Crystal record: HfGeSi (Fdd2)

HfGeSi was modelled from TiGeSi (Fdd2; itself made from TiSi2 by substitution) by replacing Ti by Hf.

How was it computed?
We optimised the atoms and lattice with plane-wave LDA in GPAW, keeping the symmetry. For comparison we relaxed it with the machine-learned potential PET-MAD-S 1.6.

Computing times, on virtual CPUs of a shared server
Method | k-points | One run
LDA (GPAW) | 9×9×9 | 2.9 min on 4 CPUs
r2SCAN (VASP) | 9×9×9 | not given
PET-MAD-S 1.6 | n/a | under 1 s on 1 CPU
One run is the wall time to compute the 6-atom cell from scratch, at fixed geometry with those k-points, plus any analysis of its bands, orbitals and charges, which differs between methods.

The density of states is a broadened average over interpolated bands, and can be 20% or more from the value at the Fermi level itself.

Where are the atoms?
The crystal is orthorhombic (Fdd2). Its primitive cell in extended XYZ format, in Å:
6
Lattice="0 4.4539 4.2998 2.5282 0 4.2998 2.5282 4.4539 0" pbc="T T T"
Si 3.792 6.681 5.677
Si 2.528 4.454 3.527
Hf 3.792 6.681 8.591
Hf 2.528 4.454 6.441
Ge 1.264 2.227 2.931
Ge 2.528 4.454 0.781

What is known of its stability?
At 0 K, PET-MAD-S 1.6 finds no imaginary vibration in a supercell of 48 atoms.

What does the calculation predict?
Property | LDA | PET-MAD-S 1.6
Formation energy (eV/atom) | −0.564 | −0.444
Volume per atom (Å³) | 16.14 | 16.85
Bulk modulus (GPa) | n/a | 118
Density of states at E_F (states/eV per atom) | 0.31 | n/a

It has no band gap in LDA, and the states at the Fermi level are mainly Hf d.